Crystal record: In4SeS (R-3m)

In4SeS was derived from In2S (R-3m) by making a 2 + 2 superlattice of S and Se (0001) planes.

The geometry is from r2SCAN (our DFT code, 500 eV cutoff) under symmetry constraints. Values from the hybrid HSE06 (our DFT code), PBEsol (our DFT code) and the machine-learned potential PET-MAD-S 1.6 follow a separate relaxation.

Computing times, on virtual CPUs of a shared Intel Xeon server
Method | k-points | One run
r2SCAN (our DFT code) | 9×9×9 | 6.4 min on 2 CPUs
r2SCAN (VASP) | 9×9×9 | not given
PBEsol (our DFT code) | 9×9×9 | 2.6 min on 2 CPUs
HSE06 (our DFT code) | 9×9×9 | 4 min on 16 CPUs
HISS (our DFT code) | 9×9×9 | 5.3 min on 16 CPUs
PET-MAD-S 1.6 | n/a | under 1 s on 1 CPU
One run is the wall time to compute the 12-atom cell from scratch, at fixed geometry with those k-points, plus any analysis of its bands, orbitals and charges, which differs between methods.

The formation energy's elemental references include the S8 molecule. HSE06 tends to make a metal's bands too wide and its moments too large, so a GGA is often nearer to measurement. The density of states is a broadened average over interpolated bands, and can be 20% or more from the value at the Fermi level itself. The k-mesh alone can make changes of about 3% in the density of states, so its trend here is hardly resolved.

data_In4SeS
_symmetry_space_group_name_H-M 'R-3m'
_symmetry_Int_Tables_number 166
_cell_length_a 4.019
_cell_length_b 4.019
_cell_length_c 67.97
_cell_angle_alpha 90
_cell_angle_beta 90
_cell_angle_gamma 120
loop_
_atom_site_label
_atom_site_fract_x
_atom_site_fract_y
_atom_site_fract_z
Se1 0 0 0.0402
S1 0 0 0.4616
In1 0 0 0.3179
In2 0 0 0.1823
In3 0 0 0.4015
In4 0 0 0.1018

Property | r2SCAN | HSE06 | PBEsol | PET-MAD-S 1.6
Formation energy (eV/atom) | −0.384 | −0.311 | −0.292 | −0.385
Volume per atom (Å³) | 26.42 | 26.67 | 25.32 | 26.90
Bulk modulus (GPa) | n/a | n/a | n/a | 25
Density of states within 0.4 eV of E_F (states/eV per atom) | 0.31 | 0.29 | 0.34 | n/a

It has no band gap in r2SCAN, and the states at the Fermi level are mainly In p and In s. It has none in HSE06 or HISS either.

At 0 K, PET-MAD-S 1.6 finds no imaginary vibration in a supercell of 48 atoms.